Relaxed structures from a DFT study of Ga on Ti's site in Pb2ZrTiO6 (R3m)

They can include metastable forms and reference structures, such as a clean host or a free molecule. Learned potentials proposed many of the starting structures, and made any amorphous part.

A periodic cell (1 Ga, 36 O, 12 Pb, 5 Ti and 6 Zr atoms, charge +2, net moment 1 μB), relaxed in DD-RSH-CAM:
60
Lattice="5.7339 -6.621 -4.7477 -2.867 8.2762 -4.7477 5.7339 6.621 4.7477" pbc="T T T"
O 4.065 2.606 -7.799
Ga 2.77 1.947 -6.692
O 2.758 3.37 -5.351
O 4.449 0.908 -5.258
O 4.199 5.838 -5.275
O 5.781 -1.673 -5.236
O 3.168 0.81 -5.156
O 7.001 5.712 -5.218
O 1.295 5.873 -5.214
Pb 6.059 3.35 -4.905
Pb -0.007 3.345 -4.755
Pb 2.973 8.145 -4.785
Zr 2.897 4.816 -3.948
Zr 8.642 5.079 -3.839
Zr 5.81 -0.045 -3.733
O 7.122 4.084 -2.902
O 1.28 4.224 -2.855
O 2.812 6.711 -2.857
O 8.522 6.823 -2.939
O 4.037 9.176 -2.891
O 7.21 -0.954 -2.776
O 4.206 -0.862 -2.794
O 5.771 1.747 -2.768
O 4.413 4.2 -2.78
O 1.364 8.984 -2.781
Pb 5.611 6.343 -2.583
Pb 0.386 6.562 -2.552
O 6.89 9.003 -2.628
Pb 5.963 -3.251 -2.496
Pb 2.569 1.475 -2.499
Pb 8.537 1.902 -2.415
Pb 2.989 11.421 -2.438
Ti 2.948 -1.688 -1.553
Ti 5.646 3.224 -1.541
Ti -0.062 3.382 -1.454
Ti 2.902 8.236 -1.477
Ti 8.599 -1.631 -1.433
O 2.674 0.03 -0.604
O 1.443 2.602 -0.63
O 7.177 2.594 -0.578
O 5.858 5.09 -0.586
O 4.352 7.519 -0.592
O 2.78 9.924 -0.563
O 4.18 12.509 -0.599
O 8.425 -0.036 -0.463
O 10.032 2.47 -0.546
O 4.326 2.594 -0.457
O 1.447 7.45 -0.51
Pb 0.222 -0.131 -0.258
Pb 2.695 4.709 -0.122
Pb 8.344 4.798 -0.032
Zr 2.914 1.622 0.85
Zr 8.576 1.602 0.882
Zr 5.462 6.509 0.926
O 5.871 8.351 1.739
O 7.208 5.911 1.764
O 2.702 3.372 1.888
O 8.416 3.439 1.896
O 4.328 10.661 1.915
O 4.153 5.71 2.054

A periodic cell (36 O, 12 Pb, 6 Ti and 6 Zr atoms), relaxed in HSE06:
60
Lattice="5.7339 -6.621 -4.7477 -2.867 8.2762 -4.7477 5.7339 6.621 4.7477" pbc="T T T"
O 4.185 2.455 -7.629
Ti 2.9 1.66 -6.229
O 5.765 -1.665 -5.312
O 4.293 0.842 -5.312
O 2.85 3.31 -5.311
O 1.384 5.802 -5.277
O 4.276 5.805 -5.326
O 7.118 5.806 -5.292
Pb 0.08 3.299 -4.747
Pb 5.811 3.316 -4.743
Pb 2.9 8.262 -4.743
Zr 5.686 -0.004 -3.864
Zr 2.916 4.951 -3.854
Zr 8.655 4.963 -3.868
O 4.201 -0.896 -2.853
O 7.219 -0.866 -2.891
O 5.803 1.751 -2.873
O 1.366 4.112 -2.874
O 4.418 4.088 -2.858
O 7.113 4.106 -2.892
O 2.839 6.719 -2.879
O 8.56 6.713 -2.873
O 1.465 9.016 -2.869
O 7.212 9.033 -2.863
O 4.172 9.1 -2.886
Pb 2.665 1.554 -2.453
Pb 5.887 -3.311 -2.433
Pb 8.46 1.674 -2.414
Pb 0.139 6.641 -2.433
Pb 5.892 6.607 -2.443
Ti 2.912 -1.679 -1.483
Ti 8.636 -1.653 -1.479
Ti -0.034 3.323 -1.479
Ti 5.675 3.304 -1.475
Ti 2.899 8.269 -1.483
O 2.809 -0.004 -0.577
O 8.547 -0.002 -0.564
O 1.414 2.474 -0.581
O 7.166 2.503 -0.58
O 10.044 2.488 -0.552
O 5.78 4.972 -0.572
O 1.446 7.436 -0.572
O 4.287 7.466 -0.561
O 7.179 7.454 -0.575
O 2.842 9.93 -0.583
O 4.272 12.425 -0.589
O 4.33 2.501 -0.518
Pb 0.034 0 -0.003
Pb 2.779 4.969 -0.004
Pb 8.519 4.96 -0.009
Zr 8.62 1.65 0.878
Zr 2.88 1.652 0.868
Zr 5.672 6.605 0.872
O 2.76 3.403 1.876
O 8.501 3.418 1.873
O 4.189 5.724 1.887
O 7.241 5.804 1.85
O 5.819 8.368 1.859
O 4.401 10.688 1.878
Pb 5.846 3.272 2.322

A periodic cell (36 O, 12 Pb, 6 Ti and 6 Zr atoms), relaxed in DD-RSH-CAM:
60
Lattice="5.7339 -6.621 -4.7477 -2.867 8.2762 -4.7477 5.7339 6.621 4.7477" pbc="T T T"
O 4.229 2.447 -7.651
Ti 2.823 1.644 -6.231
O 5.741 -1.655 -5.334
O 4.3 0.835 -5.339
O 2.895 3.308 -5.333
O 1.403 5.799 -5.31
O 4.29 5.8 -5.342
O 7.129 5.803 -5.295
Pb 5.708 3.311 -4.726
Pb -2.794 8.279 -4.726
Pb 2.942 8.264 -4.735
Zr 5.658 -0.011 -3.86
Zr 2.844 4.96 -3.87
Zr 8.582 4.965 -3.862
O 4.173 -0.897 -2.869
O 7.205 -0.855 -2.9
O 5.757 1.75 -2.886
O 1.375 4.065 -2.878
O 4.404 4.113 -2.889
O 7.105 4.066 -2.88
O 2.932 6.717 -2.883
O 8.656 6.72 -2.88
O 1.518 9.034 -2.866
O 7.26 9.046 -2.868
O 4.217 9.079 -2.898
Pb 5.848 -3.33 -2.399
Pb 8.422 1.638 -2.415
Pb 2.692 1.671 -2.407
Pb -0.08 6.63 -2.392
Pb 5.622 6.6 -2.399
Ti 8.635 -1.666 -1.484
Ti 2.895 -1.648 -1.481
Ti -0.06 3.311 -1.486
Ti 5.68 3.306 -1.485
Ti 2.824 8.277 -1.49
O 2.809 -0.009 -0.581
O 8.536 -0.003 -0.581
O 1.402 2.485 -0.585
O 4.29 2.5 -0.575
O 7.129 2.482 -0.587
O 10.028 2.5 -0.568
O 5.738 4.963 -0.583
O 1.452 7.455 -0.573
O 4.3 7.458 -0.587
O 7.194 7.458 -0.558
O 2.894 9.925 -0.583
O 4.293 12.418 -0.59
Pb 2.747 4.964 0.017
Pb 8.494 4.958 0.018
Pb 5.701 9.93 0.021
Zr 8.638 1.644 0.879
Zr 2.904 1.654 0.884
Zr 5.661 6.612 0.892
O 2.781 3.409 1.867
O 8.501 3.4 1.862
O 4.172 5.736 1.885
O 7.206 5.753 1.856
O 5.757 8.372 1.868
O 4.402 10.726 1.864
Pb 5.888 3.287 2.338

A periodic cell (1 Ga, 36 O, 12 Pb, 5 Ti and 6 Zr atoms, net moment 1 μB), relaxed in HSE06:
60
Lattice="5.7339 -6.621 -4.7477 -2.867 8.2762 -4.7477 5.7339 6.621 4.7477" pbc="T T T"
O 4.256 2.466 -7.675
Ga 2.957 1.708 -6.366
O 5.765 -1.659 -5.33
O 4.397 0.873 -5.336
O 3.014 3.373 -5.323
O 1.402 5.807 -5.29
O 7.146 5.81 -5.28
O 4.296 5.855 -5.319
Pb 5.603 3.242 -4.796
Pb -2.77 8.25 -4.765
Zr 5.65 -0.006 -3.874
Zr 2.842 4.941 -3.903
Zr 8.554 4.961 -3.87
O 4.168 -0.895 -2.874
O 7.218 -0.842 -2.894
O 5.77 1.754 -2.879
O 1.4 4.04 -2.873
O 4.438 4.151 -2.883
O 3 6.713 -2.875
O 8.738 6.712 -2.894
O 4.241 9.092 -2.894
O 7.146 4.06 -2.819
O 1.539 9.041 -2.85
O 7.282 9.056 -2.845
Pb 2.682 1.674 -2.457
Pb 8.387 1.652 -2.454
Pb 5.539 6.534 -2.475
Pb 5.887 -3.369 -2.427
Pb -0.14 6.607 -2.429
Ti 8.636 -1.662 -1.477
Ti 2.907 -1.642 -1.473
Ti -0.048 3.299 -1.487
Ti 5.706 3.321 -1.482
Ti 2.837 8.265 -1.486
O 2.806 -0.005 -0.577
O 8.546 0.008 -0.567
O 1.415 2.489 -0.582
O 4.295 2.5 -0.581
O 7.135 2.484 -0.564
O 10.023 2.53 -0.565
O 5.75 4.97 -0.564
O 4.361 7.464 -0.594
O 2.956 9.922 -0.57
O 4.311 12.402 -0.598
O 1.522 7.439 -0.529
O 7.242 7.474 -0.521
Pb 5.853 -0.018 -0.013
Pb 8.493 4.921 0.036
Pb 2.7 4.959 -0.018
Pb 5.666 9.933 0.011
Zr 8.676 1.615 0.877
Zr 2.948 1.662 0.862
Zr 5.618 6.588 0.91
O 8.508 3.412 1.835
O 4.439 10.733 1.831
O 2.771 3.4 1.88
O 4.165 5.73 1.903
O 7.203 5.767 1.851
O 5.761 8.363 1.876
Pb 5.916 3.252 2.319

A periodic cell (1 Ga, 36 O, 12 Pb, 5 Ti and 6 Zr atoms, net moment 1 μB), relaxed in DD-RSH-CAM:
60
Lattice="5.7339 -6.621 -4.7477 -2.867 8.2762 -4.7477 5.7339 6.621 4.7477" pbc="T T T"
O 4.272 2.461 -7.681
Pb 3.017 4.915 -7.155
Ga 2.972 1.717 -6.373
O 5.768 -1.664 -5.336
O 4.401 0.865 -5.342
O 3.029 3.379 -5.328
O 1.404 5.803 -5.301
O 7.145 5.808 -5.285
O 4.301 5.851 -5.329
Pb 5.592 3.241 -4.778
Pb -2.76 8.245 -4.743
Pb 2.991 8.274 -4.741
Zr 5.647 -0.008 -3.87
Zr 2.828 4.944 -3.901
Zr 8.541 4.962 -3.862
O 4.168 -0.901 -2.879
O 7.22 -0.838 -2.898
O 5.755 1.753 -2.887
O 1.398 4.037 -2.881
O 4.434 4.157 -2.888
O 2.999 6.716 -2.876
O 8.733 6.715 -2.9
O 1.558 9.051 -2.854
O 4.253 9.081 -2.905
O 7.306 9.069 -2.862
O 7.14 4.051 -2.824
Pb 5.506 6.526 -2.465
Pb 8.381 1.643 -2.434
Pb 2.696 1.689 -2.423
Pb -0.149 6.59 -2.408
Pb 3.056 11.529 -2.406
Ti 8.638 -1.663 -1.476
Ti 2.909 -1.637 -1.477
Ti -0.052 3.292 -1.494
Ti 5.706 3.327 -1.488
Ti 2.837 8.264 -1.483
O 2.823 -0.009 -0.586
O 8.552 0.004 -0.572
O 1.409 2.485 -0.597
O 4.29 2.502 -0.593
O 7.126 2.48 -0.579
O 10.021 2.531 -0.577
O 5.748 4.971 -0.571
O 4.355 7.454 -0.596
O 2.963 9.923 -0.575
O 4.318 12.407 -0.604
O 1.522 7.449 -0.542
O 7.238 7.493 -0.538
Pb 2.686 4.953 0.001
Pb 5.643 9.955 0.028
Pb 8.503 4.897 0.059
Zr 8.686 1.613 0.88
Zr 2.958 1.662 0.867
Zr 5.607 6.579 0.921
O 8.511 3.404 1.833
O 7.205 5.763 1.838
O 4.436 10.744 1.833
O 2.774 3.403 1.873
O 4.16 5.727 1.91
O 5.748 8.365 1.866
